Computed properties of Hg2Zn3S3Se2 (R3m)

This crystal was derived from Cd2Zn3S3Se2 (R3m; itself made from ZnS by substitution) by replacing Cd by Hg.

How was it computed?
The geometry is from PBE (VASP, 450 eV cutoff) under symmetry constraints. Values from the machine-learned potential PET-MAD-S 1.6 follow a separate relaxation.

Computing times, on virtual CPUs of a shared server
Method | k-points | One run
PBE (VASP) | 7×7×7 | 3.9 min on 2 CPUs
revTPSS (VASP) | 7×7×7 | 17 min on 4 CPUs
PET-MAD-S 1.6 | n/a | under 1 s on 1 CPU
One run is the wall time to compute the 10-atom cell from scratch, at fixed geometry with those k-points, plus any analysis of its bands, orbitals and charges, which differs between methods.

The formation energy's elemental references include the S8 molecule.

What does the calculation predict?
Method | Formation energy (eV/atom) | Volume per atom (Å³) | Bulk modulus (GPa)
PBE | −0.477 | 24.13 | n/a
PET-MAD-S 1.6 | −0.632 | 23.29 | 60

It has no band gap in PBE.

What is known of its stability?
At 0 K, PET-MAD-S 1.6 finds no imaginary vibration in a supercell of 40 atoms.

Where are the atoms?
{"space_group": "R3m (No. 160, hexagonal axes)", "abc_angstrom": [4.063, 4.063, 50.651], "angles": [90, 90, 120], "sites": [["S", "3a", 0, 0, 0.4901], ["S", "3a", 0, 0, 0.2169], ["S", "3a", 0, 0, 0.9438], ["Zn", "3a", 0, 0, 0.7339], ["Zn", "3a", 0, 0, 0.5364], ["Zn", "3a", 0, 0, 0.2634], ["Se", "3a", 0, 0, 0.6851], ["Se", "3a", 0, 0, 0.0836], ["Hg", "3a", 0, 0, 0.1362], ["Hg", "3a", 0, 0, 0.994]]}